Relaxed structures: Hf3VAl2C2

Films of Hf3VAl2C2 with (11-20) faces were cut to different thicknesses. Each has the bulk's composition, and bare surfaces. Indices refer to the conventional cell of the ordered crystal (P3m1). The in-plane lattice was held at the bulk's, and all atoms relaxed.

Hf3VAl2C2 (P3m1), relaxed in r2SCAN:
{"group": "P3m1", "cell": {"a": 3.18, "c": 14.017}, "sites": [["Al", "1a", 0, 0, 0.7459], ["Al", "1c", "2/3", "1/3", 0.2637], ["C", "1b", "1/3", "2/3", 0.0043], ["C", "1b", "1/3", "2/3", 0.4852], ["Hf", "1a", 0, 0, 0.0963], ["Hf", "1c", "2/3", "1/3", 0.5776], ["Hf", "1c", "2/3", "1/3", 0.9142], ["V", "1a", 0, 0, 0.4128]]}

The (11-20) surface of Hf3VAl2C2 (P3m1), 4.7 Å film, relaxed in r2SCAN:
24
Lattice="14.0169 0 0 0 5.5087 0 0 0 16.1627" pbc="T T F"
Hf 12.798 2.664 6.458
Hf 1.112 4.657 6.461
Hf 5.98 4.735 6.502
C 13.96 0.905 6.557
C 7.202 0.981 6.633
Al 3.534 3.041 6.673
Al 10.297 4.286 6.734
V 8.249 2.599 6.927
V 8.205 0.054 8.081
Hf 1.25 1.807 8.081
Al 10.474 1.759 8.081
Hf 5.778 1.889 8.081
C 13.977 3.646 8.081
C 7.064 3.776 8.081
Al 3.546 5.469 8.081
Hf 12.669 5.481 8.081
V 8.249 2.599 9.236
Al 10.297 4.286 9.429
C 7.202 0.981 9.53
Al 3.534 3.041 9.49
C 13.96 0.905 9.606
Hf 12.798 2.664 9.705
Hf 1.112 4.657 9.702
Hf 5.98 4.735 9.661

The (11-20) surface of Hf3VAl2C2 (P3m1), 4.7 Å film, relaxed in PBEsol:
24
Lattice="13.9566 0 0 0 5.4775 0 0 0 16.1627" pbc="T T F"
Hf 12.716 2.654 6.509
Hf 1.139 4.63 6.516
Hf 5.938 4.704 6.525
C 13.895 0.898 6.553
C 7.179 0.971 6.635
Al 3.526 2.983 6.677
Al 10.244 4.303 6.734
V 8.219 2.586 6.926
V 8.165 0.048 8.081
Al 10.407 1.718 8.081
Hf 1.231 1.796 8.081
Hf 5.776 1.88 8.081
C 13.91 3.627 8.081
C 7.056 3.755 8.081
Al 3.538 5.47 8.081
Hf 12.62 5.454 8.081
V 8.219 2.586 9.236
Al 10.244 4.303 9.429
C 7.179 0.971 9.528
Al 3.526 2.983 9.486
C 13.895 0.898 9.61
Hf 1.139 4.63 9.646
Hf 5.938 4.704 9.637
Hf 12.716 2.654 9.653

The (11-20) surface of Hf3VAl2C2 (P3m1), 6.3 Å film, relaxed in r2SCAN:
32
Lattice="14.0169 0 0 0 5.5087 0 0 0 17.7441" pbc="T T F"
Hf 1.117 4.681 6.437
C 13.969 0.929 6.517
Hf 12.739 2.636 6.459
Hf 6.078 4.652 6.458
C 7.254 0.937 6.672
V 8.201 2.585 6.792
Al 3.557 3.114 6.968
Al 10.293 4.258 6.999
Al 3.549 0.103 7.9
Al 10.355 1.725 8
C 13.956 3.665 7.978
Hf 12.68 0.012 8.082
Hf 1.216 1.824 8.086
Hf 5.832 1.847 8.117
C 7.148 3.712 8.056
V 8.209 0.045 8.181
V 8.209 2.799 9.563
Hf 5.832 4.601 9.627
C 7.148 0.957 9.688
Hf 12.68 2.767 9.662
Al 10.355 4.48 9.744
Hf 1.216 4.579 9.658
C 13.956 0.911 9.766
Al 3.549 2.857 9.844
Al 10.293 1.504 10.745
Al 3.557 0.359 10.776
V 8.201 5.339 10.952
C 7.254 3.691 11.073
C 13.969 3.683 11.227
Hf 1.117 1.927 11.307
Hf 6.078 1.897 11.286
Hf 12.739 5.391 11.286

The (11-20) surface of Hf3VAl2C2 (P3m1), 6.3 Å film, relaxed in PBEsol:
32
Lattice="13.9566 0 0 0 5.4775 0 0 0 17.7441" pbc="T T F"
C 13.911 0.923 6.523
Hf 12.674 2.629 6.491
Hf 1.116 4.643 6.463
Hf 6.052 4.628 6.473
C 7.225 0.934 6.678
V 8.179 2.568 6.825
Al 3.542 3.081 6.967
Al 10.238 4.265 6.974
Al 3.535 0.105 7.898
Al 10.313 1.709 8.008
C 13.894 3.641 7.992
Hf 12.63 0.011 8.086
Hf 1.206 1.81 8.094
Hf 5.814 1.843 8.12
C 7.117 3.698 8.065
V 8.163 0.028 8.199
V 8.163 2.766 9.546
Hf 5.814 4.581 9.624
C 7.117 0.959 9.679
Hf 12.63 2.75 9.658
Al 10.313 4.448 9.736
Hf 1.206 4.549 9.65
C 13.894 0.902 9.752
Al 3.535 2.844 9.846
Al 3.542 0.342 10.777
Al 10.238 1.526 10.77
V 8.179 5.307 10.919
C 7.225 3.673 11.066
C 13.911 3.662 11.221
Hf 1.116 1.904 11.281
Hf 6.052 1.89 11.271
Hf 12.674 5.367 11.253

The (11-20) surface of Hf3VAl2C2 (P3m1), 7.9 Å film, spin-polarized, relaxed in r2SCAN (doubtful):
40
Lattice="14.0169 0 0 0 5.5087 0 0 0 19.3255" pbc="T T F"
Hf 1.084 4.678 6.357
C 13.917 0.928 6.488
Hf 12.718 2.679 6.459
Hf 6.11 4.626 6.455
C 7.305 0.887 6.702
V 8.266 2.62 6.875
Al 3.559 3.16 7.014
Al 10.322 4.284 6.995
Al 3.553 0.237 7.595
Hf 1.199 1.834 8.004
Hf 5.871 1.854 8.025
C 13.998 3.688 7.97
Hf 12.709 0 8.069
C 7.097 3.744 8.125
V 8.185 0.005 8.207
Al 10.358 1.737 8.239
C -0.001 0.909 9.663
C 7.084 0.905 9.663
Al 3.531 2.271 9.663
V 8.159 2.783 9.663
Hf 12.727 2.787 9.663
Hf 1.328 4.584 9.663
Hf 5.703 4.592 9.663
Al 10.331 4.571 9.663
V 8.185 0.005 11.119
Al 10.358 1.737 11.086
C 7.097 3.744 11.2
Hf 12.709 0 11.257
Hf 1.199 1.834 11.322
Hf 5.871 1.854 11.301
C 13.998 3.688 11.355
Al 3.553 0.237 11.731
Al 3.559 3.16 12.311
Al 10.322 4.284 12.33
V 8.266 2.62 12.45
C 7.305 0.887 12.624
C 13.917 0.928 12.837
Hf 12.718 2.679 12.867
Hf 6.11 4.626 12.87
Hf 1.084 4.678 12.969

The (11-20) surface of Hf3VAl2C2 (P3m1), 7.9 Å film, spin-polarized, relaxed in PBEsol:
40
Lattice="13.9566 0 0 0 5.4775 0 0 0 19.3255" pbc="T T F"
Hf 1.088 4.648 6.4
C 13.862 0.923 6.498
Hf 12.632 2.652 6.515
Hf 6.095 4.622 6.491
C 7.306 0.914 6.71
V 8.233 2.594 6.931
Al 3.544 3.11 6.976
Al 10.253 4.298 6.955
Al 3.539 0.199 7.67
Hf 1.193 1.813 8.012
Hf 5.843 1.85 8.045
C 13.928 3.658 7.987
C 7.091 3.713 8.141
Hf 12.645 5.476 8.065
V 8.161 0.001 8.225
Al 10.308 1.737 8.233
C 7.055 0.915 9.663
C 13.943 0.897 9.663
Al 3.512 2.335 9.663
V 8.115 2.749 9.663
Hf 12.677 2.76 9.663
Al 10.284 4.529 9.663
Hf 1.292 4.55 9.663
Hf 5.704 4.57 9.663
V 8.161 0.001 11.101
Al 10.308 1.737 11.092
C 7.091 3.713 11.184
Hf 1.193 1.813 11.314
Hf 5.843 1.85 11.281
C 13.928 3.658 11.339
Hf 12.645 5.476 11.26
Al 3.539 0.199 11.656
Al 3.544 3.11 12.35
V 8.233 2.594 12.394
Al 10.253 4.298 12.37
C 7.306 0.914 12.615
C 13.862 0.923 12.827
Hf 12.632 2.652 12.811
Hf 6.095 4.622 12.834
Hf 1.088 4.648 12.925
